ZrAgIn (P-62m)

ZrAgIn was built from ZrPtAl (P-62m) by replacing Pt by Ag, then replacing Al by In.

We optimised the atoms and lattice with plane-wave r2SCAN in our DFT code, keeping the symmetry. We then ran WC (GPAW) on the result. For comparison we relaxed it with PBEsol (our DFT code) and the machine-learned potential PET-MAD-S 1.6.

Computing times, on virtual CPUs of a shared AMD EPYC server
Method | k-points | One run
r2SCAN (our DFT code) | 5×5×7 | 50 s on 1 CPU
PBEsol (our DFT code) | 5×5×7 | 22 s on 1 CPU
WC (GPAW) | 5×5×7 | not given
r2SCAN (our DFT code, second run) | 5×5×7 | 32 s on 1 CPU
PET-MAD-S 1.6 | n/a | under 1 s on 1 CPU
One run is the wall time to compute the 9-atom cell from scratch, at fixed geometry with those k-points, plus any analysis of its bands, orbitals and charges, which differs between methods.

The cell's proportions changed by 47% as it relaxed. The density of states is a broadened average over interpolated bands, and can be 20% or more from the value at the Fermi level itself.

{"space_group": "P-62m (No. 189)", "abc_angstrom": [7.973, 7.973, 3.334], "angles": [90, 90, 120], "sites": [["In", "3g", 0, 0.2841, 0.5], ["Zr", "3f", 0, 0.6183, 0], ["Ag", "1a", 0, 0, 0], ["Ag", "2d", 0.3333, 0.6667, 0.5]]}

At 0 K, PBEsol finds no imaginary vibration at the zone centre, though PET-MAD-S 1.6 finds it unstable, with imaginary vibration in a supercell of 36 atoms (down to 59i cm⁻¹).

Property | r2SCAN | PBEsol | PET-MAD-S 1.6 | WC
Formation energy (eV/atom) | −0.223 | −0.226 | −0.230 | n/a
Volume per atom (Å³) | 20.40 | 19.83 | 20.29 | n/a
Bulk modulus (GPa) | 108 | 112 | 94 | n/a
Density of states at E_F (states/eV per atom) | 0.51 | 0.61 | n/a | 0.63
Shear modulus (GPa) | 48 | 47 | 34 | n/a
Debye temperature from elasticity (K) | 288 | 286 | 244 | n/a
Highest phonon at Γ (cm⁻¹) | n/a | 183 | 174 | n/a

It has no band gap in r2SCAN, and the states at the Fermi level are mainly Zr d.